Relaxed structures: AgGaS2

Shear strain was applied to AgGaS2 between [11-20] and [1-100]. The strain is the decrease of the right angle between them, in hundredths of a radian. Only the atoms relaxed in the strained cells.

AgGaS2 (R-3m), relaxed in HSE06 (our DFT code):
{"group": "R-3m", "cell": {"a": 3.605, "c": 21.952}, "sites": [["Ag", "3a", 0, 0, 0], ["Ga", "3b", 0, 0, 0.5], ["S", "6c", 0, 0, 0.1076]]}

AgGaS2 (R-3m), relaxed in PBEsol (GPAW):
{"group": "R-3m", "cell": {"a": 3.577, "c": 21.808}, "sites": [["Ag", "3a", 0, 0, 0], ["Ga", "3b", 0, 0, 0.5], ["S", "6c", 0, 0, 0.1065]]}

AgGaS2 (R-3m), relaxed in r2SCAN+rVV10 (our DFT code):
{"group": "R-3m", "cell": {"a": 3.561, "c": 21.94}, "sites": [["Ag", "3a", 0, 0, 0], ["Ga", "3b", 0, 0, 0.5], ["S", "6c", 0, 0, 0.1069]]}

AgGaS2 (R-3m), +0.75% shear strain between [11-20] and [1-100], relaxed in HSE06 (our DFT code):
{"group": "P-1", "cell": {"a": 3.593, "b": 3.605, "c": 7.606, "alpha": 76.35, "beta": 76.37, "gamma": 60.32}, "sites": [["Ag", "1a", 0, 0, 0], ["Ga", "1h", 0.5, 0.5, 0.5], ["S", "2i", 0.1076, 0.1076, 0.6773]]}

AgGaS2 (R-3m), +0.75% shear strain between [11-20] and [1-100], relaxed in PBEsol (GPAW):
{"group": "P-1", "cell": {"a": 3.565, "b": 3.577, "c": 7.556, "alpha": 76.37, "beta": 76.38, "gamma": 60.32}, "sites": [["Ag", "1a", 0, 0, 0], ["Ga", "1h", 0.5, 0.5, 0.5], ["S", "2i", 0.1065, 0.1059, 0.6804]]}

AgGaS2 (R-3m), +0.75% shear strain between [11-20] and [1-100], relaxed in r2SCAN (our DFT code):
{"group": "P-1", "cell": {"a": 3.575, "b": 3.586, "c": 7.61, "alpha": 76.43, "beta": 76.45, "gamma": 60.32}, "sites": [["Ag", "1a", 0, 0, 0], ["Ga", "1h", 0.5, 0.5, 0.5], ["S", "2i", 0.1071, 0.1071, 0.6786]]}

AgGaS2 (R-3m), +0.75% shear strain between [11-20] and [1-100], relaxed in r2SCAN+rVV10 (our DFT code):
{"group": "P-1", "cell": {"a": 3.55, "b": 3.561, "c": 7.595, "alpha": 76.5, "beta": 76.52, "gamma": 60.32}, "sites": [["Ag", "1a", 0, 0, 0], ["Ga", "1h", 0.5, 0.5, 0.5], ["S", "2i", 0.1069, 0.1067, 0.6793]]}

AgGaS2 (R-3m), +1.5% shear strain between [11-20] and [1-100], relaxed in HSE06 (our DFT code):
{"group": "P-1", "cell": {"a": 3.581, "b": 3.605, "c": 7.604, "alpha": 76.41, "beta": 76.44, "gamma": 60.65}, "sites": [["Ag", "1a", 0, 0, 0], ["Ga", "1h", 0.5, 0.5, 0.5], ["S", "2i", 0.1075, 0.1077, 0.6773]]}

AgGaS2 (R-3m), +1.5% shear strain between [11-20] and [1-100], relaxed in PBEsol (GPAW):
{"group": "P-1", "cell": {"a": 3.554, "b": 3.577, "c": 7.554, "alpha": 76.42, "beta": 76.46, "gamma": 60.65}, "sites": [["Ag", "1a", 0, 0, 0], ["Ga", "1h", 0.5, 0.5, 0.5], ["S", "2i", 0.1065, 0.1053, 0.6804]]}

AgGaS2 (R-3m), +1.5% shear strain between [11-20] and [1-100], relaxed in r2SCAN (our DFT code):
{"group": "P-1", "cell": {"a": 3.563, "b": 3.586, "c": 7.608, "alpha": 76.49, "beta": 76.52, "gamma": 60.65}, "sites": [["Ag", "1a", 0, 0, 0], ["Ga", "1h", 0.5, 0.5, 0.5], ["S", "2i", 0.1071, 0.107, 0.6786]]}

AgGaS2 (R-3m), +1.5% shear strain between [11-20] and [1-100], relaxed in r2SCAN+rVV10 (our DFT code):
{"group": "P-1", "cell": {"a": 3.538, "b": 3.561, "c": 7.593, "alpha": 76.56, "beta": 76.59, "gamma": 60.65}, "sites": [["Ag", "1a", 0, 0, 0], ["Ga", "1h", 0.5, 0.5, 0.5], ["S", "2i", 0.1069, 0.1065, 0.6793]]}

AgGaS2 (R-3m), +2.25% shear strain between [11-20] and [1-100], relaxed in HSE06 (our DFT code):
{"group": "P-1", "cell": {"a": 3.57, "b": 3.605, "c": 7.602, "alpha": 76.47, "beta": 76.51, "gamma": 60.97}, "sites": [["Ag", "1a", 0, 0, 0], ["Ga", "1h", 0.5, 0.5, 0.5], ["S", "2i", 0.1074, 0.1078, 0.6773]]}

AgGaS2 (R-3m), +2.25% shear strain between [11-20] and [1-100], relaxed in PBEsol (GPAW):
{"group": "P-1", "cell": {"a": 3.542, "b": 3.577, "c": 7.552, "alpha": 76.48, "beta": 76.53, "gamma": 60.97}, "sites": [["Ag", "1a", 0, 0, 0], ["Ga", "1h", 0.5, 0.5, 0.5], ["S", "2i", 0.1064, 0.1047, 0.6804]]}

AgGaS2 (R-3m), +2.25% shear strain between [11-20] and [1-100], relaxed in r2SCAN (our DFT code):
{"group": "P-1", "cell": {"a": 3.551, "b": 3.586, "c": 7.606, "alpha": 76.54, "beta": 76.59, "gamma": 60.97}, "sites": [["Ag", "1a", 0, 0, 0], ["Ga", "1h", 0.5, 0.5, 0.5], ["S", "2i", 0.107, 0.107, 0.6786]]}

AgGaS2 (R-3m), +2.25% shear strain between [11-20] and [1-100], relaxed in r2SCAN+rVV10 (our DFT code):
{"group": "P-1", "cell": {"a": 3.527, "b": 3.561, "c": 7.591, "alpha": 76.61, "beta": 76.66, "gamma": 60.97}, "sites": [["Ag", "1a", 0, 0, 0], ["Ga", "1h", 0.5, 0.5, 0.5], ["S", "2i", 0.1068, 0.1063, 0.6793]]}
